Relaxed structures: Sc2TeSe

Films of Sc2TeSe with (11-20) faces were cut to different thicknesses. Each has the bulk's composition, and bare surfaces. Indices refer to the conventional cell of the ordered crystal (P-6m2). The in-plane lattice was held at the bulk's, and all atoms relaxed.

Sc2TeSe (P-6m2), relaxed in PBEsol:
{"group": "P-6m2", "cell": {"a": 3.863, "c": 6.85}, "sites": [["Sc", "2g", 0, 0, 0.2671], ["Se", "1f", "2/3", "1/3", 0.5], ["Te", "1c", "1/3", "2/3", 0]]}

The (11-20) surface of Sc2TeSe (P-6m2), 3.9 Å film, relaxed in r2SCAN:
8
Lattice="6.8167 0 0 0 6.8516 0 0 0 14.9307" pbc="T T F"
Te 0 1.713 5.949
Se 3.408 5.139 6.373
Sc 1.728 0 7.465
Sc 5.088 0 7.465
Sc 1.728 3.426 7.465
Sc 5.088 3.426 7.465
Se 3.408 1.713 8.558
Te 0 5.139 8.982

The (11-20) surface of Sc2TeSe (P-6m2), 3.9 Å film, relaxed in PBEsol:
8
Lattice="6.8497 0 0 0 6.6913 0 0 0 14.9307" pbc="T T F"
Te 0 1.673 5.96
Se 3.425 5.019 6.377
Sc 1.736 0 7.465
Sc 5.114 0 7.465
Sc 1.736 3.346 7.465
Sc 5.114 3.346 7.465
Se 3.425 1.673 8.553
Te 0 5.018 8.971

The (11-20) surface of Sc2TeSe (P-6m2), 5.8 Å film, relaxed in r2SCAN:
12
Lattice="6.8167 0 0 0 6.8516 0 0 0 16.8614" pbc="T T F"
Te 0 1.223 6.195
Se 3.408 5.58 6.509
Sc 1.812 3.436 6.723
Sc 5.004 3.436 6.723
Sc 1.811 0.015 8.431
Sc 5.006 0.015 8.431
Se 3.408 2.208 8.431
Te 0 4.672 8.431
Sc 1.812 3.436 10.138
Sc 5.004 3.436 10.138
Se 3.408 5.58 10.352
Te 0 1.223 10.667

The (11-20) surface of Sc2TeSe (P-6m2), 5.8 Å film, relaxed in PBEsol:
12
Lattice="6.8497 0 0 0 6.6913 0 0 0 16.8614" pbc="T T F"
Te 0 1.167 6.246
Se 3.425 5.467 6.541
Sc 1.822 3.354 6.744
Sc 5.028 3.354 6.744
Sc 1.82 0.02 8.431
Sc 5.029 0.02 8.431
Se 3.425 2.176 8.431
Te 0 4.553 8.431
Sc 1.822 3.354 10.118
Sc 5.028 3.354 10.118
Se 3.425 5.467 10.321
Te 0 1.167 10.615

The (11-20) surface of Sc2TeSe (P-6m2), 7.7 Å film, relaxed in r2SCAN:
16
Lattice="6.8167 0 0 0 6.8516 0 0 0 18.792" pbc="T T F"
Te 0 1.281 6.074
Se 3.408 5.502 6.4
Sc 1.825 3.41 6.814
Sc 4.992 3.41 6.814
Sc 1.806 0.031 8.163
Sc 5.01 0.031 8.163
Se 3.408 2.261 8.595
Te 0 4.628 8.563
Te 0 1.202 10.229
Se 3.408 5.687 10.197
Sc 1.806 3.457 10.629
Sc 5.01 3.457 10.629
Sc 1.825 6.836 11.978
Sc 4.992 6.836 11.978
Se 3.408 2.076 12.392
Te 0 4.707 12.718

The (11-20) surface of Sc2TeSe (P-6m2), 7.7 Å film, relaxed in PBEsol:
16
Lattice="6.8497 0 0 0 6.6913 0 0 0 18.792" pbc="T T F"
Te 0 1.235 6.144
Se 3.425 5.369 6.451
Sc 1.814 3.333 6.886
Sc 5.036 3.333 6.886
Sc 1.817 0.029 8.21
Sc 5.033 0.029 8.21
Se 3.425 2.222 8.626
Te 0 4.525 8.606
Te 0 1.179 10.186
Se 3.425 5.568 10.166
Sc 1.817 3.374 10.582
Sc 5.033 3.374 10.582
Sc 1.814 6.678 11.906
Sc 5.036 6.678 11.906
Se 3.425 2.023 12.341
Te 0 4.581 12.648

The (11-20) surface of Sc2TeSe (P-6m2), 9.7 Å film, relaxed in r2SCAN:
20
Lattice="6.8167 0 0 0 6.8516 0 0 0 20.7227" pbc="T T F"
Te 0 1.236 6.102
Se 3.408 5.542 6.458
Sc 1.841 3.397 6.731
Sc 4.976 3.397 6.731
Sc 1.806 0.03 8.221
Sc 5.01 0.03 8.221
Te 0 4.635 8.423
Se 3.408 2.228 8.493
Te 0 1.143 10.361
Sc 1.809 3.465 10.361
Sc 5.008 3.465 10.361
Se 3.408 5.752 10.361
Se 3.408 2.228 12.23
Te 0 4.635 12.299
Sc 1.806 0.03 12.502
Sc 5.01 0.03 12.502
Sc 1.841 3.397 13.991
Sc 4.976 3.397 13.991
Se 3.408 5.542 14.265
Te 0 1.236 14.621

The (11-20) surface of Sc2TeSe (P-6m2), 9.7 Å film, relaxed in PBEsol:
20
Lattice="6.8497 0 0 0 6.6913 0 0 0 20.7227" pbc="T T F"
Te 0 1.185 6.2
Se 3.425 5.411 6.532
Sc 1.83 3.319 6.83
Sc 5.02 3.319 6.83
Sc 1.817 0.029 8.297
Sc 5.032 0.029 8.297
Se 3.425 2.181 8.54
Te 0 4.534 8.489
Te 0 1.123 10.361
Sc 1.821 3.382 10.361
Sc 5.029 3.382 10.361
Se 3.425 5.63 10.361
Se 3.425 2.181 12.183
Te 0 4.534 12.234
Sc 1.817 0.029 12.426
Sc 5.032 0.029 12.426
Sc 1.83 3.319 13.892
Sc 5.02 3.319 13.892
Se 3.425 5.411 14.19
Te 0 1.185 14.523
